Relaxed structures: CaZnAsH

In CaZnAsH, every Ca atom was replaced by Mg, Sr or Cd. Each began in the structure of CaZnAsH, and the atoms and the lattice relaxed within its symmetry.

CaZnAsH (R-3m), relaxed in r2SCAN (VASP):
{"group": "R-3m", "cell": {"a": 4.121, "c": 29.119}, "sites": [["As", "6c", 0, 0, 0.3972], ["Ca", "3a", 0, 0, 0], ["Ca", "3b", 0, 0, 0.5], ["H", "6c", 0, 0, 0.1861], ["Zn", "6c", 0, 0, 0.2449]]}

MgZnAsH (R-3m), unstable to distortion according to a learned potential, relaxed in PBEsol (VASP):
{"group": "R-3m", "cell": {"a": 4.033, "c": 25.861}, "sites": [["As", "6c", 0, 0, 0.3954], ["H", "6c", 0, 0, 0.1749], ["Mg", "3a", 0, 0, 0], ["Mg", "3b", 0, 0, 0.5], ["Zn", "6c", 0, 0, 0.2391]]}

SrZnAsH (R-3m), relaxed in PBEsol (VASP):
{"group": "R-3m", "cell": {"a": 4.187, "c": 30.499}, "sites": [["As", "6c", 0, 0, 0.398], ["H", "6c", 0, 0, 0.1898], ["Sr", "3a", 0, 0, 0], ["Sr", "3b", 0, 0, 0.5], ["Zn", "6c", 0, 0, 0.2464]]}

CdZnAsH (R-3m), unstable to distortion according to a learned potential, relaxed in PBEsol (VASP):
{"group": "R-3m", "cell": {"a": 4.135, "c": 26.228}, "sites": [["As", "6c", 0, 0, 0.3954], ["Cd", "3a", 0, 0, 0], ["Cd", "3b", 0, 0, 0.5], ["H", "6c", 0, 0, 0.1759], ["Zn", "6c", 0, 0, 0.2389]]}

SrZnAsH (R-3m), held on the lattice of CaZnAsH, relaxed in r2SCAN (VASP):
{"group": "R-3m", "cell": {"a": 4.12, "c": 29.118}, "sites": [["As", "6c", 0, 0, 0.3973], ["H", "6c", 0, 0, 0.1882], ["Sr", "3a", 0, 0, 0], ["Sr", "3b", 0, 0, 0.5], ["Zn", "6c", 0, 0, 0.2462]]}

SrZnAsH (R-3m), held on the lattice of CaZnAsH, relaxed in PBEsol (VASP):
{"group": "R-3m", "cell": {"a": 4.095, "c": 28.718}, "sites": [["As", "6c", 0, 0, 0.3968], ["H", "6c", 0, 0, 0.1873], ["Sr", "3a", 0, 0, 0], ["Sr", "3b", 0, 0, 0.5], ["Zn", "6c", 0, 0, 0.2461]]}
